Relaxed structures: FeNiSi2

Biaxial strain was applied to FeNiSi2 in the (001) plane. Positive strain is tensile. Indices refer to the conventional cell of the ordered crystal (Pmn21). The atoms and the rest of the lattice relaxed, so that the only stress is the imposed one.

FeNiSi2 (Pmn21), relaxed in PBEsol (GPAW):
{"group": "Pmn2_1", "cell": {"a": 2.929, "b": 5.298, "c": 5.972}, "sites": [["Fe", "2a", 0, 0.7543, 0.8025], ["Ni", "2a", 0, 0.2541, 0.6959], ["Si", "2a", 0, 0.4372, 0.0605], ["Si", "2a", 0, 0.9395, 0.4411]]}

FeNiSi2 (Pmn21), -1.5% biaxial strain in the (001) plane, relaxed in PBEsol (GPAW):
{"group": "Pmn2_1", "cell": {"a": 2.885, "b": 5.218, "c": 6.048}, "sites": [["Fe", "2a", 0, 0.7535, 0.8008], ["Ni", "2a", 0, 0.2536, 0.6977], ["Si", "2a", 0, 0.4377, 0.0586], ["Si", "2a", 0, 0.9409, 0.4429]]}

FeNiSi2 (Pmn21), -3% biaxial strain in the (001) plane, relaxed in PBEsol (GPAW):
{"group": "Pmn2_1", "cell": {"a": 2.841, "b": 5.139, "c": 6.131}, "sites": [["Fe", "2a", 0, 0.7526, 0.7988], ["Ni", "2a", 0, 0.2529, 0.6999], ["Si", "2a", 0, 0.4385, 0.0566], ["Si", "2a", 0, 0.9428, 0.4447]]}

FeNiSi2 (Pmn21), -4.5% biaxial strain in the (001) plane, relaxed in PBEsol (GPAW):
{"group": "Pmn2_1", "cell": {"a": 2.797, "b": 5.059, "c": 6.226}, "sites": [["Fe", "2a", 0, 0.7514, 0.7963], ["Ni", "2a", 0, 0.2519, 0.7026], ["Si", "2a", 0, 0.4399, 0.0544], ["Si", "2a", 0, 0.9453, 0.4468]]}

FeNiSi2 (Pmn21), -4.5% biaxial strain in the (001) plane, other dimensions held, relaxed in PBEsol (GPAW):
{"group": "Pmn2_1", "cell": {"a": 2.797, "b": 5.059, "c": 5.972}, "sites": [["Fe", "2a", 0, 0.7537, 0.8008], ["Ni", "2a", 0, 0.254, 0.6978], ["Si", "2a", 0, 0.4372, 0.0568], ["Si", "2a", 0, 0.9404, 0.4445]]}
